Computed properties of Mg3La2Zn3 (R3m)

The starting structure is a calculated one from the Alexandria database (agm005574906).

r2SCAN: meta-GGA DFT (our DFT code), gave the structure
PBEsol: plane-wave DFT (our DFT code), relaxed for itself
PET-OMAD-S: machine-learned potential, relaxed for itself

Computing times, on virtual CPUs of a shared AMD EPYC server
Method | k-points | One run
r2SCAN (our DFT code) | 8×8×8 | 1.8 min on 1 CPU
r2SCAN (VASP) | 8×8×8 | not given
PBEsol (our DFT code) | 8×8×8 | 46 s on 1 CPU
r2SCAN+SOC (our DFT code) | 8×8×8 | 1.9 min on 2 CPUs
HSE06 (our DFT code) | 8×8×8 | 70 s on 12 CPUs
PET-OMAD-S | n/a | under 1 s on 1 CPU
One run is the wall time to compute the 8-atom cell from scratch, at fixed geometry with those k-points, plus any analysis of its bands, orbitals and charges, which differs between methods.

The density of states is a broadened average over interpolated bands, and can be 20% or more from the value at the Fermi level itself.

The crystal is trigonal (R3m). Its primitive cell in JSON:
{"lattice_angstrom": [[-5.0664, 0.0, 0.0], [-2.5332, 4.3876, 0.0], [2.5332, -1.4625, -8.2703]], "species": ["Mg", "Mg", "Mg", "Zn", "Zn", "Zn", "La", "La"], "fractional": [[0.2418, 0.2418, 0.7253], [0.6184, 0.6184, 0.8552], [0.7469, 0.7469, 0.2408], [0.122, 0.122, 0.3661], [0.3642, 0.3642, 0.0927], [0.8744, 0.8744, 0.6231], [0.0007, 0.0007, 0.0022], [0.4894, 0.4894, 0.4683]]}

At 0 K, PBEsol finds no imaginary vibration at the zone centre.

Property | Method and value
Formation energy (eV/atom) | r2SCAN gives −0.283, PBEsol gives −0.253, PET-OMAD-S gives −0.198
Volume per atom (Å³) | r2SCAN gives 22.98, PBEsol gives 22.23, PET-OMAD-S gives 22.49
Bulk modulus (GPa) | PBEsol gives 53, PET-OMAD-S gives 46
Density of states at E_F (states/eV per atom) | r2SCAN gives 0.44, PBEsol gives 0.49
Shear modulus (GPa) | PBEsol gives 31, PET-OMAD-S gives 16
Debye temperature from elasticity (K) | PBEsol gives 290, PET-OMAD-S gives 213

It has no band gap in r2SCAN. It has none in HSE06 either.